Tetragonal KRbLa2Sn4O12 from first principles

KRbLa2Sn4O12 was modelled from RbLaTi2O6 (P4/mmm; itself made from SrTiO3 by substitution) by replacing Ti by Sn, then replacing 50% of the Rb by K in an ordered pattern.

The geometry is from PBE (VASP, 520 eV cutoff) under symmetry constraints. Single-point runs followed with the hybrid HSE06 (VASP) and r2SCAN (VASP). Values from the machine-learned potential SevenNet-0 follow a separate relaxation.

Computing times, on virtual CPUs of a shared server
Method | k-points | One run
PBE (VASP) | 4×4×4 | 4.3 min on 2 CPUs
r2SCAN (VASP) | 4×4×4 | 4.8 min on 4 CPUs
HSE06 (VASP) | 2×2×2 | 9.2 min on 4 CPUs
SevenNet-0 | n/a | under 1 s on 1 CPU
One run is the wall time to compute the 20-atom cell from scratch, at fixed geometry with those k-points, plus any analysis of its bands, orbitals and charges, which differs between methods.

A machine-learned potential finds that this structure, once disturbed, distorts and gains at least 11 meV per atom.

Property | Method and value
Band gap (eV) | PBE gives 1.05, HSE06 gives 2.53, r2SCAN gives 1.64
Formation energy (eV/atom) | PBE gives −2.100, SevenNet-0 gives −2.122
Volume per atom (Å³) | PBE gives 13.98, SevenNet-0 gives 13.94
Harmonic-mean electron mass (m_e) | PBE gives 0.185

In PBE the gap is indirect; the valence edge is mainly O p; the conduction edge is mainly Sn s and O s. In GPAW, PBE gives a band gap of 1.18 eV.

At 0 K, SevenNet-0 finds it unstable, with imaginary vibration at the zone centre (down to 126i cm⁻¹).

Tetragonal, I4/mmm (No. 139), with a = 5.813 Å, c = 16.547 Å
O 16m (0.249, 0.249, 0.1427), 4d (0, 1/2, 1/4), 4c (0, 1/2, 0)
Sn 8g (0, 1/2, 0.1235)
K 2a (0, 0, 0)
Rb 2b (0, 0, 1/2)
La 4e (0, 0, 0.2494)